Relaxed structures: MgY2Rh2

In MgY2Rh2 at 1.5 GPa, every Rh atom was replaced by Co, Ni or Ir. Each began in the structure of MgY2Rh2, and the atoms and the lattice relaxed at 1.5 GPa within its symmetry.

MgY2Rh2 (Immm), at 1.5 GPa, relaxed in LDA (VASP):
{"group": "Immm", "cell": {"a": 4.162, "b": 5.798, "c": 8.053}, "sites": [["Mg", "2b", 0, 0.5, 0.5], ["Rh", "4g", 0, 0.2701, 0], ["Y", "4i", 0, 0, 0.2975]]}

MgY2Rh2 (Immm), at 1.5 GPa, relaxed in rMS-RPBEl (VASP):
{"group": "Immm", "cell": {"a": 4.228, "b": 5.927, "c": 8.292}, "sites": [["Mg", "2b", 0, 0.5, 0.5], ["Rh", "4g", 0, 0.2719, 0], ["Y", "4i", 0, 0, 0.2974]]}

MgY2Rh2 (Immm), at 1.5 GPa, relaxed in optB88-vdW (CP2K):
{"group": "Immm", "cell": {"a": 4.284, "b": 5.934, "c": 8.151}, "sites": [["Mg", "2b", 0, 0.5, 0.5], ["Rh", "4g", 0, 0.2739, 0], ["Y", "4i", 0, 0, 0.2955]]}

MgY2Co2 (Immm), at 1.5 GPa, relaxed in r2SCAN (our DFT code):
{"group": "Immm", "cell": {"a": 4.195, "b": 5.613, "c": 8.166}, "sites": [["Co", "4g", 0, 0.3052, 0], ["Mg", "2b", 0, 0.5, 0.5], ["Y", "4i", 0, 0, 0.2907]]}

MgY2Co2 (Immm), at 1.5 GPa, relaxed in LDA (VASP):
{"group": "Immm", "cell": {"a": 4.103, "b": 5.484, "c": 7.981}, "sites": [["Co", "4g", 0, 0.301, 0], ["Mg", "2b", 0, 0.5, 0.5], ["Y", "4i", 0, 0, 0.2909]]}

MgY2Co2 (Immm), at 1.5 GPa, relaxed in r2SCAN+SOC (our DFT code):
{"group": "Immm", "cell": {"a": 4.192, "b": 5.616, "c": 8.167}, "sites": [["Co", "4g", 0, 0.305, 0], ["Mg", "2b", 0, 0.5, 0.5], ["Y", "4i", 0, 0, 0.2908]]}

MgY2Co2 (Immm), at 1.5 GPa, relaxed in rMS-RPBEl (VASP):
{"group": "Immm", "cell": {"a": 4.198, "b": 5.651, "c": 8.207}, "sites": [["Co", "4g", 0, 0.3045, 0], ["Mg", "2b", 0, 0.5, 0.5], ["Y", "4i", 0, 0, 0.2914]]}

MgY2Co2 (Immm), at 1.5 GPa, relaxed in HSE06 (our DFT code):
{"group": "Immm", "cell": {"a": 4.265, "b": 5.592, "c": 7.982}, "sites": [["Co", "4g", 0, 0.3057, 0], ["Mg", "2b", 0, 0.5, 0.5], ["Y", "4i", 0, 0, 0.2882]]}

MgY2Ni2 (Immm), at 1.5 GPa, relaxed in r2SCAN (our DFT code):
{"group": "Immm", "cell": {"a": 4.319, "b": 5.603, "c": 8.071}, "sites": [["Mg", "2b", 0, 0.5, 0.5], ["Ni", "4g", 0, 0.2883, 0], ["Y", "4i", 0, 0, 0.2926]]}

MgY2Ni2 (Immm), at 1.5 GPa, relaxed in PBEsol (our DFT code):
{"group": "Immm", "cell": {"a": 4.277, "b": 5.546, "c": 7.974}, "sites": [["Mg", "2b", 0, 0.5, 0.5], ["Ni", "4g", 0, 0.2863, 0], ["Y", "4i", 0, 0, 0.2932]]}

MgY2Ni2 (Immm), at 1.5 GPa, relaxed in LDA (VASP):
{"group": "Immm", "cell": {"a": 4.237, "b": 5.48, "c": 7.856}, "sites": [["Mg", "2b", 0, 0.5, 0.5], ["Ni", "4g", 0, 0.2854, 0], ["Y", "4i", 0, 0, 0.2932]]}

MgY2Ni2 (Immm), at 1.5 GPa, relaxed in r2SCAN+SOC (our DFT code):
{"group": "Immm", "cell": {"a": 4.319, "b": 5.6, "c": 8.073}, "sites": [["Mg", "2b", 0, 0.5, 0.5], ["Ni", "4g", 0, 0.2881, 0], ["Y", "4i", 0, 0, 0.2927]]}

MgY2Ni2 (Immm), at 1.5 GPa, relaxed in rMS-RPBEl (VASP):
{"group": "Immm", "cell": {"a": 4.308, "b": 5.645, "c": 8.144}, "sites": [["Mg", "2b", 0, 0.5, 0.5], ["Ni", "4g", 0, 0.2883, 0], ["Y", "4i", 0, 0, 0.2935]]}

MgY2Ni2 (Immm), at 1.5 GPa, relaxed in HSE06 (our DFT code):
{"group": "Immm", "cell": {"a": 4.329, "b": 5.609, "c": 8.04}, "sites": [["Mg", "2b", 0, 0.5, 0.5], ["Ni", "4g", 0, 0.283, 0], ["Y", "4i", 0, 0, 0.2928]]}

MgY2Ir2 (Immm), at 1.5 GPa, relaxed in r2SCAN (our DFT code):
{"group": "Immm", "cell": {"a": 4.234, "b": 5.894, "c": 8.255}, "sites": [["Ir", "4g", 0, 0.2765, 0], ["Mg", "2b", 0, 0.5, 0.5], ["Y", "4i", 0, 0, 0.2957]]}

MgY2Ir2 (Immm), at 1.5 GPa, relaxed in PBEsol (our DFT code):
{"group": "Immm", "cell": {"a": 4.231, "b": 5.831, "c": 8.157}, "sites": [["Ir", "4g", 0, 0.2757, 0], ["Mg", "2b", 0, 0.5, 0.5], ["Y", "4i", 0, 0, 0.2958]]}

MgY2Ir2 (Immm), at 1.5 GPa, relaxed in LDA (VASP):
{"group": "Immm", "cell": {"a": 4.192, "b": 5.801, "c": 8.083}, "sites": [["Ir", "4g", 0, 0.2737, 0], ["Mg", "2b", 0, 0.5, 0.5], ["Y", "4i", 0, 0, 0.2967]]}

MgY2Ir2 (Immm), at 1.5 GPa, relaxed in r2SCAN+SOC (our DFT code):
{"group": "Immm", "cell": {"a": 4.252, "b": 5.866, "c": 8.278}, "sites": [["Ir", "4g", 0, 0.2786, 0], ["Mg", "2b", 0, 0.5, 0.5], ["Y", "4i", 0, 0, 0.2947]]}

MgY2Ir2 (Immm), at 1.5 GPa, relaxed in rMS-RPBEl (VASP):
{"group": "Immm", "cell": {"a": 4.275, "b": 5.869, "c": 8.29}, "sites": [["Ir", "4g", 0, 0.2795, 0], ["Mg", "2b", 0, 0.5, 0.5], ["Y", "4i", 0, 0, 0.2949]]}

MgY2Ir2 (Immm), at 1.5 GPa, relaxed in HSE06 (our DFT code):
{"group": "Immm", "cell": {"a": 4.203, "b": 5.902, "c": 8.258}, "sites": [["Ir", "4g", 0, 0.2752, 0], ["Mg", "2b", 0, 0.5, 0.5], ["Y", "4i", 0, 0, 0.2963]]}
